Crystal record: SnLaBiPbO6 (R3)

SnLaBiPbO6 was modelled from FeBi2PbO6 (R3) by rearranging the Pb and Bi atoms into a pattern of space group R3, then replacing Fe by Sn, then replacing 50% of the Bi by La in an ordered pattern.

We optimised the atoms and lattice with plane-wave PBEsol in VASP, keeping the symmetry. We then ran the hybrid HSE06 (VASP) on the result. For comparison we relaxed it with the machine-learned potential MACE-MPA-0+D3(BJ).

Computing times, on virtual CPUs of a shared AMD EPYC server
Method | k-points | One run
PBEsol (VASP) | 4×4×4 | 3.8 min on 6 CPUs
r2SCAN (VASP) | 4×4×4 | 6.4 min on 6 CPUs
rMS-RPBEl (VASP) | 4×4×4 | 5.9 min on 6 CPUs
PBEsol0 (VASP) | 2×2×2 | 5.6 min on 16 CPUs
HSE06 (VASP) | 2×2×2 | 5.1 min on 16 CPUs
MACE-MPA-0+D3(BJ) | n/a | under 1 s on 1 CPU
One run is the wall time to compute the 20-atom cell from scratch, at fixed geometry with those k-points, plus any analysis of its bands, orbitals and charges, which differs between methods.

Spin-orbit coupling is left out of the properties listed below, though the crystal holds Bi and Pb.

data_SnLaBiPbO6
_symmetry_space_group_name_H-M 'R3'
_symmetry_Int_Tables_number 146
_cell_length_a 5.999
_cell_length_b 5.999
_cell_length_c 30.039
_cell_angle_alpha 90
_cell_angle_beta 90
_cell_angle_gamma 120
loop_
_atom_site_label
_atom_site_fract_x
_atom_site_fract_y
_atom_site_fract_z
O1 0.3367 0.062 0.0621
O2 0.0767 0.3406 0.2183
O3 0.6647 0.0742 0.1425
O4 0.2835 0.2635 0.2958
Sn1 0 0 0.7583
Sn2 0 0 0.2527
Pb1 0 0 0.9998
Bi1 0 0 0.5011
La1 0 0 0.6142
La2 0 0 0.1151
Bi2 0 0 0.8653
Pb2 0 0 0.3644

At 0 K, MACE-MPA-0+D3(BJ) finds no imaginary vibration in a supercell of 80 atoms.

Property | Method and value
Band gap (eV) | PBEsol gives 1.77, HSE06 gives 2.78
Formation energy (eV/atom) | PBEsol gives −1.903, MACE-MPA-0+D3(BJ) gives −2.066
Volume per atom (Å³) | PBEsol gives 15.60, MACE-MPA-0+D3(BJ) gives 16.00
Bulk modulus (GPa) | MACE-MPA-0+D3(BJ) gives 82

In PBEsol the gap is indirect; the valence edge is mainly O p and Pb s.